Crystal record: SnGe12Si (R3m)

The starting structure is that of Ge (Fd-3m), with 1/14 of the Ge replaced by Sn and 1/14 of the Ge replaced by Si in one ordered arrangement.

Structure relaxed by r2SCAN in the program VASP. Also run on that structure: the hybrid HSE06 (VASP). Relaxed separately: the machine-learned potential PET-OMAD-S.

Computing times, on virtual CPUs of a shared AMD EPYC server
Method | k-points | One run
r2SCAN (VASP) | 7×7×7 | 4.5 min on 16 CPUs
HSE06 (VASP) | 4×4×4 | 2 h on 16 CPUs
PET-OMAD-S | n/a | under 1 s on 1 CPU
One run is the wall time to compute the 14-atom cell from scratch, at fixed geometry with those k-points, plus any analysis of its bands, orbitals and charges, which differs between methods. Semilocal runs correct the energies, forces and stresses of HSE06 (VASP) for a coarse k-mesh, and a single run's time leaves them out.

The HSE06 k-mesh is coarse, which can put its gap about 0.1 eV off.

The crystal is trigonal (R3m). Its primitive cell in extended XYZ format, in Å:
14
Lattice="2.0238 3.5054 0 -2.0238 3.5054 0 0 -2.3369 23.1325" pbc="T T T"
Si 0 2.337 9.145
Ge 0 0 22.129
Ge 0 0 19.686
Ge 0 2.337 18.883
Ge 0 2.337 16.423
Ge 0 4.674 15.619
Ge 0 4.674 13.159
Ge 0 0 12.359
Ge 0 0 9.892
Ge 0 2.337 6.741
Ge 0 4.674 5.935
Ge 0 4.674 3.477
Ge 0 0 2.669
Sn 0 0 0.027

Si has 4 Ge at 2.40 to 2.45 Å; Sn has 4 Ge at 2.55 to 2.64 Å.

Method | Band gap (eV) | Formation energy (eV/atom) | Volume per atom (Å³) | Bulk modulus (GPa)
r2SCAN | 0.00 | 0.033 | 23.44 | n/a
HSE06 | 0.21 | n/a | n/a | n/a
PET-OMAD-S | n/a | 0.024 | 23.34 | 61

It has no band gap in r2SCAN.

At 0 K, PET-OMAD-S finds no imaginary vibration in a supercell of 56 atoms. In r2SCAN it is unstable against its elements.